Relaxed structures: Ti5SnN6

Biaxial strain was applied to Ti5SnN6 in the (001) plane. Positive strain is tensile. Indices refer to the conventional cell of the ordered crystal (C2/m). On the cubic axes of the simpler crystal in which Ti and Sn aren't told apart, (001) is of the type {111}. The atoms and the rest of the lattice relaxed, so that the only stress is the imposed one.

Ti5SnN6 (C2/m), +1.5% biaxial strain in the (001) plane, relaxed in PBE:
{"group": "C2/m", "cell": {"a": 15.953, "b": 3.096, "c": 5.355, "beta": 108.78}, "sites": [["N", "4i", 0.0845, 0.5, 0.4226], ["N", "4i", 0.0849, 0, 0.9114], ["N", "4i", 0.2485, 0.5, 0.2457], ["Sn", "2b", 0, 0.5, 0], ["Ti", "2c", 0, 0, 0.5], ["Ti", "4i", 0.174, 0, 0.3511], ["Ti", "4i", 0.1746, 0.5, 0.8333]]}

Ti5SnN6 (C2/m), +3% biaxial strain in the (001) plane, relaxed in PBE:
{"group": "C2/m", "cell": {"a": 16.039, "b": 3.141, "c": 5.31, "beta": 107.62}, "sites": [["N", "4i", 0.0844, 0.5, 0.4234], ["N", "4i", 0.085, 0, 0.9125], ["N", "4i", 0.2489, 0.5, 0.2459], ["Sn", "2b", 0, 0.5, 0], ["Ti", "2c", 0, 0, 0.5], ["Ti", "4i", 0.1737, 0, 0.3512], ["Ti", "4i", 0.1752, 0.5, 0.8348]]}

Ti5SnN6 (C2/m), +4.5% biaxial strain in the (001) plane, relaxed in PBE:
{"group": "C2/m", "cell": {"a": 16.127, "b": 3.187, "c": 5.261, "beta": 106.44}, "sites": [["N", "4i", 0.0846, 0.5, 0.425], ["N", "4i", 0.0853, 0, 0.9145], ["N", "4i", 0.2493, 0.5, 0.2461], ["Sn", "2b", 0, 0.5, 0], ["Ti", "2c", 0, 0, 0.5], ["Ti", "4i", 0.1732, 0, 0.3509], ["Ti", "4i", 0.1759, 0.5, 0.8366]]}

Ti5SnN6 (C2/m), +4.5% biaxial strain in the (001) plane, other dimensions held, relaxed in PBE:
{"group": "C2/m", "cell": {"a": 16.295, "b": 3.187, "c": 5.424, "beta": 107.87}, "sites": [["N", "4i", 0.0847, 0.5, 0.4247], ["N", "4i", 0.0853, 0, 0.9068], ["N", "4i", 0.2489, 0.5, 0.2461], ["Sn", "2b", 0, 0.5, 0], ["Ti", "2c", 0, 0, 0.5], ["Ti", "4i", 0.1744, 0, 0.3531], ["Ti", "4i", 0.1755, 0.5, 0.8343]]}
